Relaxed structures: In2Ga5P4As3

One point defect at a time was put into In2Ga5P4As3: P vacancy (site 3 of 4); Ga vacancy (site 4 of 5); In vacancy (site 1 of 2). The perfect cell has 28 atoms. Its lattice was held, and the atoms relaxed.

In2Ga5P4As3 (Cm), relaxed in PBEsol:
{"group": "Cm", "cell": {"a": 17.449, "b": 3.992, "c": 9.779, "beta": 111.92}, "sites": [["As", "2a", 0.0008, 0, 0.7305], ["As", "2a", 0.1465, 0, 0.1839], ["As", "2a", 0.3496, 0.5, 0.3279], ["Ga", "2a", 0.0761, 0.5, 0.7063], ["Ga", "2a", 0.1518, 0, 0.4391], ["Ga", "2a", 0.2126, 0.5, 0.1334], ["Ga", "2a", 0.2797, 0, 0.8567], ["Ga", "2a", 0.3524, 0.5, 0.5782], ["In", "2a", 0.4344, 0, 0.2951], ["In", "2a", 0.495, 0.5, 0.9927], ["P", "2a", 0.0848, 0.5, 0.4706], ["P", "2a", 0.2119, 0.5, 0.8897], ["P", "2a", 0.2877, 0, 0.619], ["P", "2a", 0.4169, 0, 0.0268]]}

In2Ga5P4As3 (Cm), relaxed in r2SCAN+D4:
{"group": "Cm", "cell": {"a": 17.437, "b": 3.986, "c": 9.77, "beta": 111.91}, "sites": [["As", "2a", 0.0008, 0, 0.7303], ["As", "2a", 0.1465, 0, 0.184], ["As", "2a", 0.3495, 0.5, 0.3281], ["Ga", "2a", 0.0761, 0.5, 0.7064], ["Ga", "2a", 0.1518, 0, 0.4389], ["Ga", "2a", 0.2127, 0.5, 0.1341], ["Ga", "2a", 0.2796, 0, 0.8565], ["Ga", "2a", 0.3525, 0.5, 0.5781], ["In", "2a", 0.4343, 0, 0.2949], ["In", "2a", 0.4952, 0.5, 0.9925], ["P", "2a", 0.0849, 0.5, 0.4708], ["P", "2a", 0.2118, 0.5, 0.89], ["P", "2a", 0.2877, 0, 0.6188], ["P", "2a", 0.4167, 0, 0.0264]]}

A neutral P vacancy (site 3 of 4) in In2Ga5P4As3 (Cm), 28-atom cell, relaxed in r2SCAN:
27
Lattice="0 -8.0029 0 8.7521 -2.0007 0.0113 -3.6733 4.0015 9.0941" pbc="T T T"
P 7.014 -3.922 0.147
P 7.211 -7.987 0.331
Ga 3.296 -1.955 1.02
Ga 3.148 -5.992 1.257
As 1.855 -0.024 1.636
As 1.88 -3.93 1.666
In 6.508 -3.969 2.646
In 6.493 -7.994 2.801
As 4.891 -5.971 2.998
As 4.868 -1.99 2.951
Ga 1.042 -4.012 4.002
Ga 1.05 -0.028 3.955
P -0.209 -6.036 4.346
P -0.266 -2.022 4.281
Ga 4.124 -6.087 5.306
Ga 4.071 -1.992 5.266
P 2.739 -0.021 5.617
P 2.804 -4.035 5.651
Ga -1.326 -2.122 6.419
As -2.533 -4.229 6.677
As -2.646 -0.064 6.679
Ga -0.896 1.715 6.663
Ga 1.459 0.153 7.667
Ga 1.947 -3.628 7.802
P 0.353 -1.964 8.11
In 4.992 -6.016 8.986
In 4.957 -1.91 9.048

A neutral P vacancy (site 3 of 4) in In2Ga5P4As3 (Cm), 28-atom cell, relaxed in PBEsol:
27
Lattice="0 -7.9832 0 8.7247 -1.9958 0.0107 -3.6624 3.9916 9.0678" pbc="T T T"
P 6.998 -3.915 0.153
P 7.183 -7.975 0.349
Ga 3.309 -1.939 0.926
Ga 3.128 -5.971 1.248
As 1.884 -3.897 1.647
As 1.858 -0.034 1.624
In 6.49 -3.957 2.645
In 6.471 -7.982 2.816
As 4.831 -1.99 2.916
As 4.874 -5.955 2.988
Ga 1.045 -0.025 3.944
Ga 1.046 -3.998 3.985
P -0.262 -2.013 4.269
P -0.205 -6.016 4.351
Ga 4.046 -1.989 5.246
Ga 4.106 -6.07 5.294
P 2.795 -4.03 5.643
P 2.726 -0.018 5.609
Ga -1.328 -2.111 6.401
As -2.634 -0.046 6.649
As -2.521 -4.225 6.654
Ga -0.871 1.73 6.685
Ga 1.469 0.139 7.663
Ga 1.911 -3.659 7.796
P 0.346 -1.957 8.088
In 4.976 -5.997 8.959
In 4.932 -1.918 9.014

A neutral P vacancy (site 3 of 4) in In2Ga5P4As3 (Cm), 28-atom cell, relaxed in r2SCAN+D4:
27
Lattice="0 -7.9717 0 8.7184 -1.9929 0.0122 -3.6583 3.9858 9.059" pbc="T T T"
P 6.977 -3.902 0.143
P 7.18 -7.957 0.336
Ga 3.294 -1.938 0.998
Ga 3.132 -5.963 1.25
As 1.849 -0.023 1.625
As 1.874 -3.903 1.652
In 6.485 -3.953 2.638
In 6.471 -7.963 2.8
As 4.844 -1.982 2.939
As 4.869 -5.946 2.987
Ga 1.05 -0.029 3.938
Ga 1.046 -3.995 3.984
P -0.201 -6.012 4.333
P -0.261 -2.014 4.264
Ga 4.111 -6.067 5.289
Ga 4.052 -1.986 5.251
P 2.795 -4.025 5.637
P 2.728 -0.022 5.599
Ga -1.323 -2.117 6.394
As -2.515 -4.223 6.649
As -2.632 -0.061 6.649
Ga -0.871 1.704 6.653
Ga 1.443 0.159 7.637
Ga 1.925 -3.631 7.781
P 0.349 -1.955 8.079
In 4.973 -5.991 8.948
In 4.931 -1.9 9.009

A neutral Ga vacancy (site 4 of 5) in In2Ga5P4As3 (Cm), 28-atom cell, relaxed in r2SCAN:
27
Lattice="0 -8.0029 0 8.7521 -2.0007 0.0113 -3.6733 4.0015 9.0941" pbc="T T T"
P 7.208 -8.012 0.248
P 7.21 -3.99 0.239
Ga 3.173 -6.071 1.233
Ga 3.18 -1.935 1.229
As 1.907 -4.001 1.685
As 1.791 -0.006 1.884
In 6.591 -8.004 2.72
In 6.58 -4.002 2.714
As 4.905 -6.006 2.987
As 4.91 -1.996 2.979
Ga 1.004 -4.003 4.001
P -0.165 -6.031 4.265
P -0.168 -1.97 4.255
Ga 3.983 -6.046 5.268
Ga 4 -1.959 5.254
P 2.763 -3.997 5.618
P 2.663 -0.005 5.589
Ga -1.23 -1.995 6.36
Ga -1.222 1.998 6.37
As -2.672 -4.007 6.626
As -2.669 0.009 6.624
Ga 1.753 -4.003 7.786
Ga 1.746 0.002 7.773
P 0.424 -2.009 8.103
P 0.429 2.008 8.103
In 5.038 -2.001 9.037
In -3.66 -4.001 9.063

A neutral Ga vacancy (site 4 of 5) in In2Ga5P4As3 (Cm), 28-atom cell, relaxed in PBEsol:
27
Lattice="0 -7.9832 0 8.7247 -1.9958 0.0107 -3.6624 3.9916 9.0678" pbc="T T T"
P 7.194 -3.97 0.226
P 7.195 -8.001 0.251
Ga 3.154 -6.073 1.232
Ga 3.152 -1.912 1.228
As 1.902 -3.992 1.695
As 1.752 -0.003 1.994
In 6.599 -7.99 2.725
In 6.589 -3.99 2.706
As 4.899 -5.992 2.98
As 4.893 -1.992 2.97
Ga 0.96 -3.995 4.004
P -0.099 -6.093 4.236
P -0.11 -1.894 4.222
Ga 3.962 -1.941 5.239
Ga 3.954 -6.041 5.257
P 2.578 -0.001 5.518
P 2.744 -3.986 5.598
Ga -1.223 -1.986 6.313
Ga -1.208 1.987 6.326
As -2.659 -4.002 6.594
As 6.055 -1.983 6.607
Ga 1.732 0.004 7.74
Ga 1.745 -3.994 7.764
P 0.412 -2.006 8.078
P 0.416 2.007 8.082
In 5.025 -1.996 9.013
In -3.609 -3.99 9.051

A neutral Ga vacancy (site 4 of 5) in In2Ga5P4As3 (Cm), 28-atom cell, relaxed in r2SCAN+D4:
27
Lattice="0 -7.9717 0 8.7184 -1.9929 0.0122 -3.6583 3.9858 9.059" pbc="T T T"
P 7.18 -7.983 0.247
P 7.182 -3.972 0.233
Ga 3.16 -6.051 1.233
Ga 3.162 -1.924 1.228
As 1.899 -3.986 1.683
As 1.774 -0.004 1.906
In 6.577 -7.978 2.714
In 6.567 -3.984 2.705
As 4.893 -5.984 2.978
As 4.89 -1.989 2.969
Ga 0.992 -3.986 3.989
P -0.144 -6.028 4.245
P -0.144 -1.936 4.234
Ga 3.964 -6.025 5.248
Ga 3.977 -1.949 5.234
P 2.751 -3.981 5.597
P 2.632 -0.003 5.557
Ga -1.224 -1.984 6.327
Ga -1.215 1.988 6.339
As -2.658 -3.992 6.594
As -2.661 0.01 6.593
Ga 1.733 0.002 7.743
Ga 1.743 -3.988 7.756
P 0.417 -2.002 8.073
P 0.421 2.002 8.075
In -3.634 -3.985 9.029
In 5.022 -1.993 9.002

A neutral In vacancy (site 1 of 2) in In2Ga5P4As3 (Cm), 28-atom cell, relaxed in r2SCAN:
27
Lattice="0 -8.0029 0 8.7521 -2.0007 0.0113 -3.6733 4.0015 9.0941" pbc="T T T"
P 7.371 -8.231 0.181
P 7.369 -3.802 0.166
Ga 3.186 -6.025 1.227
Ga 3.172 -1.978 1.192
As 1.767 0.005 1.563
As 1.863 -4.002 1.672
In 6.55 -3.971 2.549
In 6.566 -8.023 2.56
As 4.938 -6.01 3.007
As 4.882 -1.981 2.976
Ga 1.018 -4 4
Ga 1.016 0.004 3.955
P -0.291 -5.993 4.288
P -0.296 -2.007 4.288
Ga 4.078 -5.996 5.35
Ga 4.048 -2.002 5.275
P 2.752 -4.002 5.637
P 2.755 0.005 5.614
Ga -1.287 -2.041 6.484
Ga -1.31 2.044 6.462
As -2.665 -0.005 6.665
As -2.734 -4.002 6.897
Ga 1.815 0.019 7.842
Ga 1.82 -4.017 7.861
P 0.483 -1.998 8.13
P 0.446 1.997 8.095
In 4.936 -2.018 9.049

A neutral In vacancy (site 1 of 2) in In2Ga5P4As3 (Cm), 28-atom cell, relaxed in PBEsol:
27
Lattice="0 -7.9832 0 8.7247 -1.9958 0.0107 -3.6624 3.9916 9.0678" pbc="T T T"
P 7.4 -3.724 0.139
P 7.406 -8.273 0.161
Ga 3.16 -6.041 1.23
Ga 3.139 -1.938 1.184
As 1.645 0.008 1.478
As 1.859 -3.992 1.661
In 6.567 -8.005 2.529
In 6.54 -3.96 2.515
As 4.926 -6.002 2.987
As 4.863 -1.975 2.952
Ga 1.005 0.003 3.924
Ga 1.015 -3.989 3.984
P -0.299 -5.977 4.283
P -0.31 -2.006 4.282
Ga 4.096 -5.983 5.346
Ga 4.042 -1.996 5.261
P 2.751 -3.997 5.617
P 2.745 0.009 5.585
Ga -1.28 -2.056 6.488
Ga -1.316 2.061 6.457
As -2.654 -0.006 6.661
As -2.768 -3.991 7.007
Ga 1.836 -4.015 7.842
Ga 1.826 0.021 7.819
P 0.501 -1.997 8.119
P 0.45 1.994 8.073
In 4.893 -2.009 9.036

A neutral In vacancy (site 1 of 2) in In2Ga5P4As3 (Cm), 28-atom cell, relaxed in r2SCAN+D4:
27
Lattice="0 -7.9717 0 8.7184 -1.9929 0.0122 -3.6583 3.9858 9.059" pbc="T T T"
P 7.359 -8.221 0.175
P 7.357 -3.765 0.156
Ga 3.17 -6.009 1.226
Ga 3.151 -1.963 1.187
As 1.729 0.006 1.536
As 1.855 -3.987 1.664
In 6.547 -7.992 2.545
In 6.529 -3.953 2.533
As 4.922 -5.986 2.994
As 4.861 -1.972 2.961
Ga 1.009 0.004 3.934
Ga 1.016 -3.984 3.984
P -0.291 -5.968 4.275
P -0.298 -2 4.276
Ga 4.07 -5.973 5.333
Ga 4.035 -1.994 5.255
P 2.744 -3.987 5.615
P 2.745 0.006 5.588
Ga -1.307 2.04 6.442
Ga -1.279 -2.036 6.468
As -2.653 -0.006 6.642
As -2.732 -3.987 6.903
Ga 1.819 -4.004 7.833
Ga 1.813 0.021 7.811
P 0.489 -1.991 8.105
P 0.446 1.989 8.066
In 4.908 -2.01 9.018
